Relaxed structures: ScRu

Films of ScRu with (110) faces were cut to different thicknesses. Each has the bulk's composition, and bare surfaces. The in-plane lattice was held at the bulk's, and all atoms relaxed.

The (110) surface of ScRu (Pm-3m), 4.5 Å film, relaxed in PBE (VASP):
4
Lattice="3.2132 0 0 0 4.5442 0 0 0 15.2692" pbc="T T F"
Sc 1.607 0 6.402
Ru 0 2.272 6.783
Ru 0 0 8.486
Sc 1.607 2.272 8.867
